Relaxed structures: TaCo3

In TaCo3, one Co atom in 24 was replaced by Be, Zr or Hf. All runs used one cell of 32 atoms, in which the atoms and the lattice relaxed.

Be substituting for Co in TaCo3 (Pm-3m), 1 in 24, relaxed in r2SCAN:
{"group": "P4/mmm", "cell": {"a": 7.223, "c": 7.139}, "sites": [["Be", "1a", 0, 0, 0], ["Co", "1b", 0, 0, 0.5], ["Co", "1c", 0.5, 0.5, 0], ["Co", "1d", 0.5, 0.5, 0.5], ["Co", "2e", 0, 0.5, 0.5], ["Co", "2f", 0, 0.5, 0], ["Co", "8s", 0, 0.2486, 0.2471], ["Co", "8t", 0.2501, 0.5, 0.2509], ["Ta", "4j", 0.253, 0.253, 0], ["Ta", "4k", 0.2497, 0.2497, 0.5]]}

Be substituting for Co in TaCo3 (Pm-3m), 1 in 24, relaxed in PBEsol:
{"group": "P4/mmm", "cell": {"a": 7.199, "c": 7.122}, "sites": [["Be", "1a", 0, 0, 0], ["Co", "1b", 0, 0, 0.5], ["Co", "1c", 0.5, 0.5, 0], ["Co", "1d", 0.5, 0.5, 0.5], ["Co", "2e", 0, 0.5, 0.5], ["Co", "2f", 0, 0.5, 0], ["Co", "8s", 0, 0.2482, 0.2468], ["Co", "8t", 0.2499, 0.5, 0.2507], ["Ta", "4j", 0.253, 0.253, 0], ["Ta", "4k", 0.2496, 0.2496, 0.5]]}

Be substituting for Co in TaCo3 (Pm-3m), 1 in 24, relaxed in r2SCAN+rVV10:
{"group": "P4/mmm", "cell": {"a": 7.202, "c": 7.121}, "sites": [["Be", "1a", 0, 0, 0], ["Co", "1b", 0, 0, 0.5], ["Co", "1c", 0.5, 0.5, 0], ["Co", "1d", 0.5, 0.5, 0.5], ["Co", "2e", 0, 0.5, 0.5], ["Co", "2f", 0, 0.5, 0], ["Co", "8s", 0, 0.2486, 0.2471], ["Co", "8t", 0.2501, 0.5, 0.2509], ["Ta", "4j", 0.2529, 0.2529, 0], ["Ta", "4k", 0.2497, 0.2497, 0.5]]}

Be substituting for Co in TaCo3 (Pm-3m), 1 in 24, relaxed in HSE06:
{"group": "P4/mmm", "cell": {"a": 7.195, "c": 7.114}, "sites": [["Be", "1a", 0, 0, 0], ["Co", "1b", 0, 0, 0.5], ["Co", "1c", 0.5, 0.5, 0], ["Co", "1d", 0.5, 0.5, 0.5], ["Co", "2e", 0, 0.5, 0.5], ["Co", "2f", 0, 0.5, 0], ["Co", "8s", 0, 0.2488, 0.2471], ["Co", "8t", 0.2502, 0.5, 0.2516], ["Ta", "4j", 0.2538, 0.2538, 0], ["Ta", "4k", 0.2497, 0.2497, 0.5]]}

Be substituting for Co in TaCo3 (Pm-3m), 1 in 24, relaxed in HSE12s:
{"group": "P4/mmm", "cell": {"a": 7.171, "c": 7.111}, "sites": [["Be", "1a", 0, 0, 0], ["Co", "1b", 0, 0, 0.5], ["Co", "1c", 0.5, 0.5, 0], ["Co", "1d", 0.5, 0.5, 0.5], ["Co", "2e", 0, 0.5, 0.5], ["Co", "2f", 0, 0.5, 0], ["Co", "8s", 0, 0.2489, 0.2464], ["Co", "8t", 0.2503, 0.5, 0.252], ["Ta", "4j", 0.2547, 0.2547, 0], ["Ta", "4k", 0.2494, 0.2494, 0.5]]}

Zr substituting for Co in TaCo3 (Pm-3m), 1 in 24, relaxed in r2SCAN:
{"group": "P4/mmm", "cell": {"a": 7.345, "c": 7.154}, "sites": [["Co", "1b", 0, 0, 0.5], ["Co", "1c", 0.5, 0.5, 0], ["Co", "1d", 0.5, 0.5, 0.5], ["Co", "2e", 0, 0.5, 0.5], ["Co", "2f", 0, 0.5, 0], ["Co", "8s", 0, 0.2603, 0.2498], ["Co", "8t", 0.2513, 0.5, 0.2553], ["Ta", "4j", 0.2674, 0.2674, 0], ["Ta", "4k", 0.247, 0.247, 0.5], ["Zr", "1a", 0, 0, 0]]}

Zr substituting for Co in TaCo3 (Pm-3m), 1 in 24, relaxed in PBEsol:
{"group": "P4/mmm", "cell": {"a": 7.32, "c": 7.129}, "sites": [["Co", "1b", 0, 0, 0.5], ["Co", "1c", 0.5, 0.5, 0], ["Co", "1d", 0.5, 0.5, 0.5], ["Co", "2e", 0, 0.5, 0.5], ["Co", "2f", 0, 0.5, 0], ["Co", "8s", 0, 0.2604, 0.2497], ["Co", "8t", 0.251, 0.5, 0.2553], ["Ta", "4j", 0.2671, 0.2671, 0], ["Ta", "4k", 0.2469, 0.2469, 0.5], ["Zr", "1a", 0, 0, 0]]}

Zr substituting for Co in TaCo3 (Pm-3m), 1 in 24, relaxed in r2SCAN+rVV10:
{"group": "P4/mmm", "cell": {"a": 7.323, "c": 7.135}, "sites": [["Co", "1b", 0, 0, 0.5], ["Co", "1c", 0.5, 0.5, 0], ["Co", "1d", 0.5, 0.5, 0.5], ["Co", "2e", 0, 0.5, 0.5], ["Co", "2f", 0, 0.5, 0], ["Co", "8s", 0, 0.2603, 0.2498], ["Co", "8t", 0.2513, 0.5, 0.2553], ["Ta", "4j", 0.2672, 0.2672, 0], ["Ta", "4k", 0.2471, 0.2471, 0.5], ["Zr", "1a", 0, 0, 0]]}

Zr substituting for Co in TaCo3 (Pm-3m), 1 in 24, relaxed in HSE06:
{"group": "P4/mmm", "cell": {"a": 7.325, "c": 7.124}, "sites": [["Co", "1b", 0, 0, 0.5], ["Co", "1c", 0.5, 0.5, 0], ["Co", "1d", 0.5, 0.5, 0.5], ["Co", "2e", 0, 0.5, 0.5], ["Co", "2f", 0, 0.5, 0], ["Co", "8s", 0, 0.2594, 0.2482], ["Co", "8t", 0.2522, 0.5, 0.2553], ["Ta", "4j", 0.2687, 0.2687, 0], ["Ta", "4k", 0.2471, 0.2471, 0.5], ["Zr", "1a", 0, 0, 0]]}

Zr substituting for Co in TaCo3 (Pm-3m), 1 in 24, relaxed in HSE12s:
{"group": "P4/mmm", "cell": {"a": 7.341, "c": 7.071}, "sites": [["Co", "1b", 0, 0, 0.5], ["Co", "1c", 0.5, 0.5, 0], ["Co", "1d", 0.5, 0.5, 0.5], ["Co", "2e", 0, 0.5, 0.5], ["Co", "2f", 0, 0.5, 0], ["Co", "8s", 0, 0.2622, 0.2471], ["Co", "8t", 0.254, 0.5, 0.2555], ["Ta", "4j", 0.2691, 0.2691, 0], ["Ta", "4k", 0.2483, 0.2483, 0.5], ["Zr", "1a", 0, 0, 0]]}

Hf substituting for Co in TaCo3 (Pm-3m), 1 in 24, relaxed in r2SCAN:
{"group": "P4/mmm", "cell": {"a": 7.343, "c": 7.146}, "sites": [["Co", "1b", 0, 0, 0.5], ["Co", "1c", 0.5, 0.5, 0], ["Co", "1d", 0.5, 0.5, 0.5], ["Co", "2e", 0, 0.5, 0.5], ["Co", "2f", 0, 0.5, 0], ["Co", "8s", 0, 0.2593, 0.249], ["Co", "8t", 0.2511, 0.5, 0.2554], ["Hf", "1a", 0, 0, 0], ["Ta", "4j", 0.267, 0.267, 0], ["Ta", "4k", 0.247, 0.247, 0.5]]}

Hf substituting for Co in TaCo3 (Pm-3m), 1 in 24, relaxed in PBEsol:
{"group": "P4/mmm", "cell": {"a": 7.317, "c": 7.124}, "sites": [["Co", "1b", 0, 0, 0.5], ["Co", "1c", 0.5, 0.5, 0], ["Co", "1d", 0.5, 0.5, 0.5], ["Co", "2e", 0, 0.5, 0.5], ["Co", "2f", 0, 0.5, 0], ["Co", "8s", 0, 0.2595, 0.2491], ["Co", "8t", 0.2509, 0.5, 0.2553], ["Hf", "1a", 0, 0, 0], ["Ta", "4j", 0.2668, 0.2668, 0], ["Ta", "4k", 0.2469, 0.2469, 0.5]]}

Hf substituting for Co in TaCo3 (Pm-3m), 1 in 24, relaxed in r2SCAN+rVV10:
{"group": "P4/mmm", "cell": {"a": 7.319, "c": 7.127}, "sites": [["Co", "1b", 0, 0, 0.5], ["Co", "1c", 0.5, 0.5, 0], ["Co", "1d", 0.5, 0.5, 0.5], ["Co", "2e", 0, 0.5, 0.5], ["Co", "2f", 0, 0.5, 0], ["Co", "8s", 0, 0.2592, 0.2491], ["Co", "8t", 0.2511, 0.5, 0.2553], ["Hf", "1a", 0, 0, 0], ["Ta", "4j", 0.2668, 0.2668, 0], ["Ta", "4k", 0.2471, 0.2471, 0.5]]}

Hf substituting for Co in TaCo3 (Pm-3m), 1 in 24, relaxed in HSE06:
{"group": "P4/mmm", "cell": {"a": 7.322, "c": 7.12}, "sites": [["Co", "1b", 0, 0, 0.5], ["Co", "1c", 0.5, 0.5, 0], ["Co", "1d", 0.5, 0.5, 0.5], ["Co", "2e", 0, 0.5, 0.5], ["Co", "2f", 0, 0.5, 0], ["Co", "8s", 0, 0.2588, 0.2479], ["Co", "8t", 0.252, 0.5, 0.2553], ["Hf", "1a", 0, 0, 0], ["Ta", "4j", 0.2684, 0.2684, 0], ["Ta", "4k", 0.2472, 0.2472, 0.5]]}

Hf substituting for Co in TaCo3 (Pm-3m), 1 in 24, relaxed in HSE12s:
{"group": "P4/mmm", "cell": {"a": 7.339, "c": 7.064}, "sites": [["Co", "1b", 0, 0, 0.5], ["Co", "1c", 0.5, 0.5, 0], ["Co", "1d", 0.5, 0.5, 0.5], ["Co", "2e", 0, 0.5, 0.5], ["Co", "2f", 0, 0.5, 0], ["Co", "8s", 0, 0.2615, 0.2467], ["Co", "8t", 0.2538, 0.5, 0.2556], ["Hf", "1a", 0, 0, 0], ["Ta", "4j", 0.2689, 0.2689, 0], ["Ta", "4k", 0.2482, 0.2482, 0.5]]}
